Relaxed structures: Pt2GeSi

One point defect at a time was put into Pt2GeSi: Si vacancy; Si-on-Pt antisite (site 2 of 2); N interstitial. The perfect cell has 32 atoms. Its lattice was held, and the atoms relaxed.

Pt2GeSi (P21/m), relaxed in r2SCAN:
{"group": "P2_1/m", "cell": {"a": 5.691, "b": 3.647, "c": 6.083, "beta": 90.32}, "sites": [["Ge", "2e", 0.3158, 0.75, 0.9141], ["Pt", "2e", 0.0079, 0.75, 0.2088], ["Pt", "2e", 0.4982, 0.25, 0.6827], ["Si", "2e", 0.1841, 0.25, 0.4189]]}

A neutral Si vacancy in Pt2GeSi (P21/m), 32-atom cell, relaxed in r2SCAN:
31
Lattice="-5.6746 0 -6.0667 5.7078 0 -6.0984 5.6912 -7.2945 -0.0159" pbc="T T T"
Pt 0.013 -0.977 -10.951
Pt 2.907 -4.573 -10.234
Si 1.079 -2.683 -9.628
Si 4.77 -4.643 -8.702
Si -0.921 -0.828 -8.686
Pt 2.859 -6.383 -7.993
Pt 8.545 -6.383 -8.004
Pt 2.838 -2.723 -7.997
Pt 5.649 -2.762 -7.402
Pt -0.042 -2.709 -7.386
Pt 5.612 -6.383 -7.29
Ge 7.472 -4.602 -6.665
Ge 1.82 -4.562 -6.565
Ge 1.781 -0.868 -6.649
Ge -3.871 -0.909 -6.55
Ge 9.634 -6.383 -5.595
Ge -1.772 -2.736 -5.557
Ge 3.919 -2.735 -5.573
Ge 3.871 -6.383 -5.493
Pt -0.003 -4.493 -4.868
Pt 5.779 -4.542 -4.809
Pt 0.088 -0.928 -4.793
Pt 2.853 -4.51 -4.165
Pt 2.891 -0.898 -4.152
Pt -2.838 -0.96 -4.149
Si 6.767 -6.383 -3.545
Si 1.062 -2.788 -3.546
Si 4.628 -4.569 -2.561
Si -1.063 -0.902 -2.545
Pt 2.821 -2.748 -1.914
Pt 5.684 -6.383 -1.282

A neutral Si vacancy in Pt2GeSi (P21/m), 32-atom cell, relaxed in PBEsol:
31
Lattice="-5.639 0 -6.0225 5.6731 0 -6.0551 5.6561 -7.2886 -0.0163" pbc="T T T"
Pt 0.002 -0.952 -10.876
Pt 2.866 -4.566 -10.157
Si 1.066 -2.681 -9.57
Si 4.74 -4.639 -8.623
Si -0.916 -0.827 -8.607
Pt 8.505 -6.378 -7.973
Pt 2.849 -2.73 -7.953
Pt 2.86 -6.378 -7.947
Pt 5.641 -2.754 -7.328
Pt -0.015 -2.712 -7.312
Pt 5.598 -6.378 -7.216
Ge 7.439 -4.595 -6.629
Ge 1.783 -0.871 -6.613
Ge 1.814 -4.559 -6.529
Ge -3.842 -0.908 -6.512
Ge 9.561 -6.378 -5.553
Ge -1.766 -2.735 -5.507
Ge 3.89 -2.731 -5.523
Ge 3.844 -6.378 -5.442
Pt -0.015 -4.514 -4.837
Pt 5.721 -4.532 -4.794
Pt 0.065 -0.934 -4.777
Pt 2.814 -4.511 -4.127
Pt -2.842 -0.956 -4.111
Pt 2.849 -0.9 -4.119
Si 6.717 -6.378 -3.536
Si 1.048 -2.785 -3.531
Si 4.604 -4.565 -2.533
Si -1.052 -0.901 -2.517
Pt 2.831 -2.736 -1.914
Pt 5.666 -6.378 -1.259

A neutral Si-on-Pt antisite (site 2 of 2) in Pt2GeSi (P21/m), 32-atom cell, relaxed in r2SCAN:
32
Lattice="-5.6746 0 -6.0667 5.7078 0 -6.0984 5.6912 -7.2945 -0.0159" pbc="T T T"
Pt 0.053 -1.014 -10.764
Pt 2.867 -4.594 -10.219
Si 6.712 -6.383 -9.591
Si 1.111 -2.807 -9.561
Si 4.645 -4.53 -8.595
Si -1.046 -0.941 -8.579
Pt 8.55 -6.383 -7.988
Pt 2.904 -2.738 -7.987
Pt 2.563 -6.383 -7.937
Pt 5.554 -6.383 -7.374
Pt 0.013 -2.75 -7.314
Pt 5.704 -2.721 -7.329
Ge 7.56 -4.584 -6.629
Ge 1.869 -0.887 -6.613
Ge 1.762 -4.498 -6.53
Ge -3.929 -0.973 -6.514
Ge 9.928 -6.383 -5.668
Ge 3.854 -6.383 -5.569
Ge -1.802 -2.741 -5.531
Ge 3.889 -2.729 -5.547
Pt 5.753 -4.495 -4.937
Pt 0.062 -0.976 -4.921
Pt 0.036 -4.456 -4.681
Pt 2.85 -4.582 -4.129
Pt -2.841 -0.889 -4.114
Pt 2.85 -0.876 -4.136
Si 6.788 -6.383 -3.832
Si 1.094 -2.663 -3.479
Si 4.705 -4.485 -2.641
Si -0.987 -0.986 -2.625
Pt 2.887 -2.733 -1.904
Si 5.633 -6.383 -1.658

A neutral Si-on-Pt antisite (site 2 of 2) in Pt2GeSi (P21/m), 32-atom cell, relaxed in PBEsol:
32
Lattice="-5.639 0 -6.0225 5.6731 0 -6.0551 5.6561 -7.2886 -0.0163" pbc="T T T"
Pt 0.034 -1.001 -10.707
Pt 2.836 -4.59 -10.143
Si 6.681 -6.378 -9.532
Si 1.093 -2.797 -9.509
Si 4.617 -4.535 -8.516
Si -1.039 -0.931 -8.5
Pt 2.654 -6.378 -7.906
Pt 8.558 -6.378 -7.936
Pt 2.898 -2.733 -7.944
Pt 5.58 -6.378 -7.298
Pt 0.022 -2.75 -7.25
Pt 5.678 -2.716 -7.267
Ge 7.509 -4.58 -6.592
Ge 1.852 -0.887 -6.576
Ge 1.751 -4.512 -6.508
Ge -3.905 -0.954 -6.492
Ge 9.793 -6.378 -5.595
Ge 3.838 -6.378 -5.524
Ge -1.81 -2.738 -5.488
Ge 3.846 -2.728 -5.504
Pt 5.686 -4.492 -4.911
Pt 0.03 -0.974 -4.895
Pt 0.017 -4.465 -4.668
Pt 2.809 -4.585 -4.096
Pt -2.847 -0.881 -4.079
Pt 2.819 -0.877 -4.104
Si 6.73 -6.378 -3.797
Si 1.076 -2.669 -3.47
Si 4.674 -4.498 -2.603
Si -0.982 -0.969 -2.586
Pt 2.881 -2.733 -1.905
Si 5.661 -6.378 -1.601

A neutral N interstitial in Pt2GeSi (P21/m), 32-atom cell, relaxed in r2SCAN:
33
Lattice="-5.6746 0 -6.0667 5.7078 0 -6.0984 5.6912 -7.2945 -0.0159" pbc="T T T"
Pt 0.19 -0.601 -11.181
Pt 2.924 -4.703 -10.246
Si 6.821 -6.347 -9.658
Si 1.154 -2.59 -9.73
Si -0.929 -0.567 -8.967
N -0.007 -1.928 -8.688
Si 4.714 -4.511 -8.63
Pt 8.568 -6.519 -8.063
Pt 2.916 -6.544 -8.049
Pt 2.914 -2.854 -8.032
Pt 5.705 -6.271 -7.355
Pt 5.684 -2.631 -7.365
Pt 0.029 -3.1 -7.06
Ge -3.727 -1.037 -6.671
Ge 1.924 -4.676 -6.606
Ge 7.521 -4.657 -6.614
Ge 1.762 -1.043 -6.644
Ge 9.555 -6.471 -5.665
Ge 3.983 -6.436 -5.588
Ge -1.807 -2.84 -5.556
Ge 3.96 -2.741 -5.57
Pt 5.804 -4.43 -4.81
Pt 0.049 -0.88 -4.824
Pt 0.073 -4.547 -4.739
Pt 2.904 -4.661 -4.212
Pt -2.785 -1.029 -4.174
Pt 2.818 -1.031 -4.19
Si 6.763 -6.359 -3.583
Si 1.046 -2.726 -3.545
Si 4.651 -4.565 -2.595
Si -1.001 -0.887 -2.568
Pt 2.792 -2.956 -1.959
Pt 5.688 -6.307 -1.387

A neutral N interstitial in Pt2GeSi (P21/m), 32-atom cell, relaxed in PBEsol:
33
Lattice="-5.639 0 -6.0225 5.6731 0 -6.0551 5.6561 -7.2886 -0.0163" pbc="T T T"
Pt 0.145 -0.663 -11.113
Pt 2.871 -4.641 -10.161
Si 1.167 -2.619 -9.704
Si 6.778 -6.385 -9.596
Si -0.932 -0.606 -8.872
Si 4.686 -4.541 -8.554
N 0.022 -1.966 -8.627
Pt 2.914 -6.485 -7.999
Pt 8.549 -6.465 -8.015
Pt 2.937 -2.809 -7.982
Pt 5.69 -6.318 -7.278
Pt 5.686 -2.676 -7.302
Pt 0.029 -3.113 -7
Ge 1.93 -4.645 -6.562
Ge 7.479 -4.631 -6.591
Ge -3.71 -0.995 -6.632
Ge 1.744 -1.031 -6.623
Ge 9.486 -6.435 -5.613
Ge 3.952 -6.406 -5.522
Ge -1.802 -2.804 -5.502
Ge 3.942 -2.709 -5.522
Pt 5.742 -4.474 -4.803
Pt 0.03 -0.926 -4.801
Pt 0.038 -4.615 -4.726
Pt 2.853 -4.603 -4.169
Pt -2.783 -0.979 -4.129
Pt 2.779 -0.995 -4.149
Si 6.715 -6.375 -3.576
Si 1.038 -2.762 -3.544
Si 4.629 -4.567 -2.574
Si -0.984 -0.902 -2.524
Pt 2.804 -2.895 -1.946
Pt 5.682 -6.314 -1.354
